IrAsTe (Pca21)

The starting structure is a calculated one from the Alexandria database (agm002254228).

How was it computed?
Our DFT code relaxed the cell in HSE06, with our DFT code's soft PAW datasets, plane waves to 420 eV, Gaussian smearing of 0.02 eV. That geometry also served for the hybrid HISS+SOC (our DFT code). A copy was also relaxed with r2SCAN (our DFT code) and the machine-learned potential MACE-MPA-0+D3(BJ).

Computing times, on virtual CPUs of a shared AMD EPYC server
Method | k-points | One run
HSE06 (our DFT code) | 4×4×4 | 1.7 min on 4 CPUs
HSE06 (VASP) | 3×3×3 | not given
r2SCAN (our DFT code) | 4×4×4 | 89 s on 1 CPU
r2SCAN+D3(BJ) (our DFT code) | 4×4×4 | 77 s on 1 CPU
TASK (VASP) | 4×4×4 | not given
HISS+SOC (our DFT code) | 3×3×3 | 4.1 min on 6 CPUs
MACE-MPA-0+D3(BJ) | n/a | under 1 s on 1 CPU
One run is the wall time to compute the 12-atom cell from scratch, at fixed geometry with those k-points, plus any analysis of its bands, orbitals and charges, which differs between methods. Semilocal runs correct the energies, forces and stresses of HSE06 (VASP) for a coarse k-mesh, and a single run's time leaves them out.

HISS is a doubly range-separated hybrid on PBE, with exact exchange only at middle range.

Where are the atoms?
data_IrAsTe
_symmetry_space_group_name_H-M 'Pca21'
_symmetry_Int_Tables_number 29
_cell_length_a 6.169
_cell_length_b 6.177
_cell_length_c 6.169
_cell_angle_alpha 90
_cell_angle_beta 90
_cell_angle_gamma 90
loop_
_atom_site_label
_atom_site_fract_x
_atom_site_fract_y
_atom_site_fract_z
As1 0.6253 0.1201 0.1294
Te1 0.1178 0.3636 0.3861
Ir1 0.9897 0.2362 0.0003

What does the calculation predict?
Property | Method and value
Band gap (eV) | HSE06 gives 1.36, r2SCAN gives 0.96, HISS+SOC gives 1.60
Formation energy (eV/atom) | HSE06 gives −0.639, r2SCAN gives −0.504, MACE-MPA-0+D3(BJ) gives −0.465
Volume per atom (Å³) | HSE06 gives 19.59, r2SCAN gives 19.94, MACE-MPA-0+D3(BJ) gives 19.71
Bulk modulus (GPa) | MACE-MPA-0+D3(BJ) gives 153
Harmonic-mean electron mass (m_e) | r2SCAN gives 0.793
Harmonic-mean hole mass (m_e) | r2SCAN gives 0.35
Shear modulus (GPa) | MACE-MPA-0+D3(BJ) gives 81

In HSE06 the gap is indirect; the conduction edge is mainly Te p and As p.

What is known of its stability?
At 0 K, PBEsol in our DFT code finds no imaginary vibration at the zone centre.